Ba3Zn4Ga2 (C2/m)

The starting structure is a calculated one from the Alexandria database (agm005609482).

Structure relaxed by r2SCAN in our DFT code. Also run on that structure: LDA+SOC (GPAW). Relaxed separately: PBEsol (our DFT code) and the machine-learned potential MACE-MPA-0.

Computing times, on virtual CPUs of a shared AMD EPYC server
Method | k-points | One run
r2SCAN (our DFT code) | 7×7×3 | 96 s on 1 CPU
r2SCAN (VASP) | 7×7×3 | not given
PBEsol (our DFT code) | 7×7×3 | 54 s on 1 CPU
LDA+SOC (GPAW) | 7×7×3 | not given
MN12-L (VASP) | 7×7×3 | not given
r2SCAN+D3(BJ)+SOC (our DFT code) | 7×7×3 | 1.9 min on 2 CPUs
MACE-MPA-0 | n/a | under 1 s on 1 CPU
One run is the wall time to compute the 9-atom cell from scratch, at fixed geometry with those k-points, plus any analysis of its bands, orbitals and charges, which differs between methods.

The density of states is a broadened average over interpolated bands, and can be 20% or more from the value at the Fermi level itself.

{"space_group": "C2/m (No. 12)", "abc_angstrom": [12.664, 4.411, 9.26], "angles": [90, 94.06, 90], "sites": [["Zn", "4i", 0.0573, 0, 0.3864], ["Zn", "4i", 0.7208, 0, 0.0607], ["Ga", "4i", 0.6116, 0, 0.2806], ["Ba", "2a", 0, 0, 0], ["Ba", "4i", 0.3361, 0, 0.337]]}

At 0 K, PBEsol finds no imaginary vibration at the zone centre.

Property | r2SCAN | PBEsol | LDA+SOC | MACE-MPA-0
Formation energy (eV/atom) | −0.306 | −0.244 | n/a | −0.269
Bulk modulus (GPa) | n/a | 36 | n/a | 26
Density of states within 0.4 eV of E_F (states/eV per atom) | 0.80 | 0.88 | 0.88 | n/a
Shear modulus (GPa) | n/a | 10 | n/a | 13

The hybrid HSE06 in our DFT code has no result, as it relaxes the crystal to another structure.